Crystal record: CdGa2SnAs4 (I-42m)

The starting structure is a calculated one from the Alexandria database (agm004872416).

Method
r2SCAN: meta-GGA DFT (VASP), gave the structure
HSE06: hybrid DFT (VASP), relaxed for itself
PBEsol: plane-wave DFT (GPAW), relaxed for itself
PBEsol+SOC: plane-wave DFT (VASP), at the r2SCAN geometry

Computing times, on virtual CPUs of a shared Intel Xeon server
Method | k-points | One run
r2SCAN (VASP) | 6×6×6 | not given
r2SCAN (GPAW) | 6×6×6 | 4.1 min on 4 CPUs
PBEsol (GPAW) | 6×6×6 | 1.9 min on 2 CPUs
PBEsol+SOC (VASP) | 6×6×6 | not given
TASK (GPAW) | 6×6×6 | 4.4 min on 2 CPUs
r2SCAN-L (VASP) | 6×6×6 | not given
TPSSh (VASP) | 3×3×3 | not given
HSE06 (VASP) | 3×3×3 | not given
One run is the wall time to compute the 8-atom cell from scratch, at fixed geometry with those k-points, plus any analysis of its bands, orbitals and charges, which differs between methods. Semilocal runs correct the energies, forces and stresses of HSE06 (VASP) for a coarse k-mesh, and a single run's time leaves them out.

The HSE06 k-mesh is coarse, which can put its gap about 0.1 eV off.

Structure
The crystal is tetragonal (I-42m). Its primitive cell in extended XYZ format, in Å:
8
Lattice="-2.9401 2.9401 5.8938 2.9401 -2.9401 5.8938 2.9401 2.9401 -5.8938" pbc="T T T"
Ga 2.94 0 2.947
Ga 0 2.94 2.947
As -1.467 1.467 7.48
As 1.467 1.467 4.308
As 1.467 -1.467 7.48
As 1.473 1.473 -1.586
Cd 0 0 0
Sn 0 0 5.894

Cd has 4 As at 2.62 Å; Ga has 4 As at 2.48 Å; Sn has 4 As at 2.61 Å.

Stability
At 0 K, PBEsol finds no imaginary vibration at the zone centre.

Properties
Property | Method and value
Band gap (eV) | r2SCAN gives 0.20, HSE06 gives 0.57, PBEsol gives 0.00, PBEsol+SOC gives 0.00
Formation energy (eV/atom) | r2SCAN gives −0.306, HSE06 gives −0.316, PBEsol gives −0.184
Volume per atom (Å³) | r2SCAN gives 25.47, HSE06 gives 25.51, PBEsol gives 25.36
Bulk modulus (GPa) | r2SCAN gives 63, PBEsol gives 62
Shear modulus (GPa) | r2SCAN gives 34, PBEsol gives 31
Debye temperature from elasticity (K) | r2SCAN gives 282, PBEsol gives 269
Highest TO phonon at Γ (cm⁻¹) | PBEsol gives 244

The r2SCAN gap is so narrow that the bands may be crossed or inverted.